Crystal record: GdNd3Fe3Si8 (Pmm2)

The starting structure is that of Nd4Co3Ge8 (Pmm2), with the Nd on one of its sites replaced by Gd, Ge replaced by Si, and Co replaced by Fe.

VASP relaxed the atoms and the lattice in PBE+U, with PBE PAW potentials (Si, Fe_pv, Nd_3, Gd), a 520 eV cutoff, Gaussian smearing of 0.1 eV, U = 6 eV on Gd f and 7×6×2 k-points along the computed cell's own vectors. The spins are collinear and spin–orbit coupling is left out, so no moment has an orbital part. An atom's moment is the part within a sphere round it, so the atoms' moments needn't add up to the cell's. In a test, such moments on V to Ni lay typically 0.2 to 0.4 μB from measured ordered moments. In a test, a search of spin orders like the one below ended with antiparallel spins for three in four known antiferromagnets, and with parallel ones for seven in eight ferromagnets.

Computing times, on virtual CPUs of a shared Intel Xeon server
Method | k-points | Work | Runs | Total CPU time
PBE+U (VASP) | 7×6×2 | 1 cell of 15 atoms, relaxed | 8 | 9.9 h
A total includes any relaxation, mostly from another method's geometry, and further runs for band edges, spin states, other properties or references, whose cells and meshes can differ.

A machine-learned potential finds that the relaxed structure, once disturbed, distorts and gains about 50 meV per atom or more. The 4f electrons of Nd are frozen in the core, as in Nd³⁺, so no computed moment includes theirs. By Hund's rules the free ion has 3.27 μB, from spin and orbit together, and a crystal's field can lower that. The PBE+U formation energy is against the pure elements, each relaxed by the same method, and has no fitted corrections. In a test on known compounds, such values lay typically 0.05 eV per atom from measured enthalpies, and over 0.18 in one case of ten. It doesn't show whether the crystal is stable against other compounds.

The crystal is orthorhombic (Pmm2). Its 15-atom cell in JSON:
{"lattice_angstrom": [[4.0628, 0.0, 0.0], [0.0, 4.2142, 0.0], [0.0, 0.0, 15.8728]], "species": ["Si", "Si", "Si", "Si", "Si", "Si", "Si", "Si", "Fe", "Fe", "Fe", "Nd", "Nd", "Nd", "Gd"], "fractional": [[0.0, 0.5, 0.2578], [0.0, 0.0, 0.7484], [0.5, 0.0, 0.2577], [0.5, 0.5, 0.7464], [0.0, 0.0, 0.4347], [0.0, 0.5, 0.9601], [0.5, 0.5, 0.0537], [0.5, 0.0, 0.5344], [0.0, 0.5, 0.8162], [0.5, 0.5, 0.1998], [0.5, 0.0, 0.678], [0.0, 0.0, 0.1088], [0.0, 0.5, 0.5976], [0.5, 0.0, 0.8968], [0.5, 0.5, 0.3939]]}

Spin moments in μB, without the 4f electrons of Nd, in the same order of atoms:
PBE+U: −0.01 0.00 −0.01 0.00 −0.02 −0.01 0.00 0.01 0.84 −0.18 −0.90 0.00 0.01 −0.01 6.90

Net spin moment of the 15-atom cell, without the 4f electrons of Nd: PBE+U gives 6.85 μB
Formation energy: PBE+U gives −0.574 eV/atom
Volume: PBE+U gives 18.12 Å³ per atom

In PBE+U the state given has antiparallel spins that don't cancel, and no gap or one of under 0.1 eV. Its spins started with sizes of 3 μB on some of the Fe and 7 μB on Gd. The crystal was first relaxed from a start with the spin of Gd opposed to those of the 3d metals, and two other patterns of signs were then tried at that geometry. The lower lay 3 meV per atom of Fe or Gd below the first state, so it was relaxed in its turn and is the one given. The first had antiparallel spins that don't cancel, with a net moment of 5.65 μB for this cell. So small a difference leaves the true order open. The relaxation kept the symmetry of the atoms and their starting spins. Any distortions of under 0.02 Å were then averaged out.